Relaxed structures: Cu2OSe

In Cu2OSe, every Cu atom was replaced by Cr, Mn or Fe. Each began in the structure of Cu2OSe, and the atoms and the lattice relaxed within its symmetry.

Mn2OSe (C2), held on the lattice of Cu2OSe, spin-polarized, relaxed in LDA:
{"group": "C2", "cell": {"a": 4.446, "b": 4.428, "c": 5.757, "beta": 92.78}, "sites": [["Mn", "4c", 0.2484, 0.3691, 0.6791], ["O", "2b", 0, 0.6303, 0.5], ["Se", "2a", 0, 0.1315, 0]]}
